Relaxed structures: Ga8As7Sb

In Ga8As7Sb, one Ga atom in 24 (site 4 of 8) was replaced by Zn, In or Pb. All runs used one cell of 48 atoms, in which the atoms and the lattice relaxed.

Ga8As7Sb (Cm), relaxed in PBEsol (GPAW):
{"group": "Cm", "cell": {"a": 7.033, "b": 4.062, "c": 26.691, "beta": 95.01}, "sites": [["As", "2a", 0.0293, 0.5, 0.588], ["As", "2a", 0.0319, 0, 0.0957], ["As", "2a", 0.155, 0, 0.4649], ["As", "2a", 0.1575, 0.5, 0.9726], ["As", "2a", 0.2806, 0.5, 0.3418], ["As", "2a", 0.2831, 0, 0.8495], ["As", "2a", 0.4062, 0, 0.2188], ["Ga", "2a", 0.001, 0, 0.0031], ["Ga", "2a", 0.1241, 0, 0.372], ["Ga", "2a", 0.1267, 0.5, 0.88], ["Ga", "2a", 0.2497, 0.5, 0.249], ["Ga", "2a", 0.2526, 0, 0.7574], ["Ga", "2a", 0.3728, 0.5, 0.6182], ["Ga", "2a", 0.3753, 0, 0.126], ["Ga", "2a", 0.4984, 0, 0.4951], ["Sb", "2a", 0.4059, 0.5, 0.7178]]}

Zn substituting for Ga (site 4 of 8) in Ga8As7Sb (Cm), 1 in 24, relaxed in PBEsol (GPAW):
48
Lattice="-6.0707 -3.5049 0.0014 6.0714 -3.5061 -0.0007 2.0188 1.1656 26.6133" pbc="T T T"
Ga -2.023 -3.505 0.106
Ga 2.025 -3.506 0.105
Ga 0 0 0.101
As -2.023 -3.505 2.56
As 2.024 -3.506 2.56
As 0 0 2.553
Ga 0.001 -4.676 3.378
Ga -2.022 -1.167 3.379
Ga 2.022 -1.168 3.378
As 0 -4.683 5.83
As -2.016 -1.164 5.83
As 2.016 -1.165 5.829
Ga 0 -2.35 6.664
Ga -4.036 -2.33 6.664
Ga 4.036 -2.331 6.663
As -4.072 -2.351 9.108
As 4.069 -2.351 9.107
As -0.001 -2.312 9.107
Ga -2.025 -3.506 9.854
Ga 2.022 -3.507 9.853
Zn -0.002 -0.001 9.887
As -2.026 -3.507 12.344
As 2.021 -3.507 12.343
As -0.003 -0.002 12.323
Ga -0.003 -4.696 13.138
Ga -2.01 -1.16 13.138
Ga 2.003 -1.161 13.137
As -0.003 -4.672 15.628
As -2.031 -1.173 15.628
As 2.024 -1.173 15.627
Ga -4.054 -2.341 16.427
Ga -0.004 -2.336 16.427
Ga 4.046 -2.341 16.426
Sb -4.053 -2.34 19.089
Sb -0.004 -2.337 19.089
Sb 4.045 -2.341 19.088
Ga -2.027 -3.507 20.175
Ga 2.02 -3.508 20.174
Ga -0.004 -0.002 20.18
As -2.027 -3.507 22.62
As 2.02 -3.508 22.619
As -0.003 -0.002 22.623
Ga -0.004 -4.675 23.442
Ga -2.028 -1.171 23.442
Ga 2.02 -1.172 23.442
As -0.004 -4.676 25.898
As -2.027 -1.17 25.898
As 2.02 -1.172 25.897

In substituting for Ga (site 4 of 8) in Ga8As7Sb (Cm), 1 in 24, relaxed in PBEsol (GPAW):
48
Lattice="-6.109 -3.527 0.0012 6.1091 -3.5273 -0.0006 2.0322 1.1733 26.6608" pbc="T T T"
Ga -2.036 -3.527 0.072
Ga 2.037 -3.527 0.071
Ga 0 0 0.059
As -2.037 -3.527 2.537
As 2.036 -3.527 2.537
As 0 0 2.52
Ga 0 -4.709 3.333
Ga -2.031 -1.173 3.334
Ga 2.031 -1.173 3.332
As -0.001 -4.717 5.799
As -2.025 -1.169 5.8
As 2.024 -1.169 5.799
Ga -0.001 -2.372 6.598
Ga -4.056 -2.342 6.599
Ga 4.055 -2.342 6.598
As -0.002 -2.459 9.063
As -3.982 -2.299 9.063
As 3.978 -2.299 9.062
Ga -2.038 -3.528 9.92
Ga 2.035 -3.528 9.92
In -0.002 -0.001 9.923
As -2.038 -3.528 12.403
As 2.034 -3.528 12.402
As -0.002 -0.001 12.529
Ga -0.002 -4.686 13.24
Ga -2.054 -1.186 13.24
Ga 2.05 -1.186 13.24
As -0.003 -4.694 15.713
As -2.048 -1.182 15.713
As 2.043 -1.183 15.712
Ga -4.081 -2.356 16.512
Ga 4.075 -2.356 16.511
Ga -0.003 -2.347 16.512
Sb -4.08 -2.355 19.16
Sb 4.073 -2.356 19.159
Sb -0.003 -2.349 19.16
Ga -2.039 -3.528 20.202
Ga 2.034 -3.529 20.202
Ga -0.002 -0.001 20.214
As -2.041 -3.529 22.653
As 2.033 -3.53 22.652
As -0.003 -0.002 22.661
Ga -0.005 -4.703 23.461
Ga -2.04 -1.178 23.461
Ga 2.034 -1.18 23.46
As -0.005 -4.704 25.924
As -2.039 -1.177 25.924
As 2.033 -1.18 25.923

Pb substituting for Ga (site 4 of 8) in Ga8As7Sb (Cm), 1 in 24, relaxed in PBEsol (GPAW):
48
Lattice="-6.1423 -3.5463 0.0025 6.1417 -3.5453 -0.0013 2.0392 1.1773 26.6159" pbc="T T T"
Ga -2.048 -3.545 0.049
Ga 2.048 -3.546 0.048
Ga 0 0 0.029
As -2.048 -3.546 2.523
As 2.047 -3.546 2.522
As 0 0 2.496
Ga 0 -4.737 3.29
Ga -2.039 -1.177 3.291
Ga 2.039 -1.177 3.289
As -0.001 -4.748 5.769
As -2.032 -1.173 5.771
As 2.029 -1.172 5.768
Ga -4.072 -2.351 6.536
Ga -0.001 -2.392 6.535
Ga 4.07 -2.35 6.534
As -0.003 -2.577 9.012
As -3.914 -2.26 9.013
As 3.908 -2.259 9.011
Ga -2.05 -3.547 9.946
Ga 2.045 -3.547 9.945
Pb -0.002 -0.001 9.893
As -2.052 -3.548 12.417
As 2.043 -3.548 12.415
As -0.005 -0.003 12.61
Ga -0.005 -4.696 13.258
Ga -2.082 -1.202 13.259
Ga 2.073 -1.202 13.257
As -0.007 -4.72 15.723
As -2.062 -1.191 15.724
As 2.051 -1.191 15.722
Ga -4.107 -2.371 16.521
Ga -0.006 -2.359 16.522
Ga 4.096 -2.371 16.52
Sb -4.107 -2.371 19.157
Sb -0.007 -2.362 19.158
Sb 4.093 -2.371 19.156
Ga 2.04 -3.55 20.154
Ga -2.055 -3.549 20.156
Ga -0.006 -0.003 20.172
As 2.04 -3.552 22.612
As -2.057 -3.549 22.613
As -0.006 -0.004 22.625
Ga -0.01 -4.729 23.406
Ga -2.055 -1.186 23.406
Ga 2.042 -1.189 23.404
As -0.012 -4.73 25.874
As -2.054 -1.186 25.874
As 2.04 -1.191 25.873
